Crystal record: Cu4TiGeSe6 (Cm)

Cu4TiGeSe6 was modelled from Cu2GeSe3 (Imm2) by replacing 50% of the Ge by Ti in an ordered pattern.

Method
r2SCAN: meta-GGA DFT (VASP), gave the structure
HSE06: hybrid DFT (VASP), at the r2SCAN geometry
PBEsol: plane-wave DFT (GPAW), relaxed for itself
SevenNet-0: machine-learned potential, relaxed for itself

Computing times, on virtual CPUs of a shared Intel Xeon server
Method | k-points | One run
r2SCAN (VASP) | 6×6×5 | not given
r2SCAN (GPAW) | 6×6×5 | 10 min on 8 CPUs
PBEsol (GPAW) | 6×6×5 | 4.6 min on 8 CPUs
MS-B86bl (VASP) | 6×6×5 | not given
HSE06 (VASP) | 3×3×3 | not given
SevenNet-0 | n/a | under 1 s on 1 CPU
One run is the wall time to compute the 12-atom cell from scratch, at fixed geometry with those k-points, plus any analysis of its bands, orbitals and charges, which differs between methods.

Structure
data_Cu4TiGeSe6
_symmetry_space_group_name_H-M 'Cm'
_symmetry_Int_Tables_number 8
_cell_length_a 6.852
_cell_length_b 11.663
_cell_length_c 6.832
_cell_angle_alpha 90
_cell_angle_beta 108.26
_cell_angle_gamma 90
loop_
_atom_site_label
_atom_site_fract_x
_atom_site_fract_y
_atom_site_fract_z
Cu1 0.498 0.3318 0.4993
Cu2 0.0011 0.3305 0.0025
Ti1 0.9982 0 0.0034
Ge1 0.4823 0 0.5172
Se1 0.3821 0 0.139
Se2 0.8599 0 0.6195
Se3 0.3711 0.3356 0.1289
Se4 0.3648 0.1701 0.6336

Ti has 4 Se at 2.37 to 2.50 Å; Cu has 4 Se at 2.39 to 2.43 Å; Ge has 4 Se at 2.37 to 2.46 Å.

Properties
Property | Method and value
Band gap (eV) | r2SCAN gives 0.07, HSE06 gives 0.68, PBEsol gives 0.00
Formation energy (eV/atom) | r2SCAN gives −0.491, PBEsol gives −0.374, SevenNet-0 gives −0.408
Volume per atom (Å³) | r2SCAN gives 21.60, PBEsol gives 21.21, SevenNet-0 gives 22.26
Bulk modulus (GPa) | SevenNet-0 gives 56

The r2SCAN gap is so narrow that the bands may be crossed or inverted.

Stability
At 0 K, SevenNet-0 finds no imaginary vibration at the zone centre.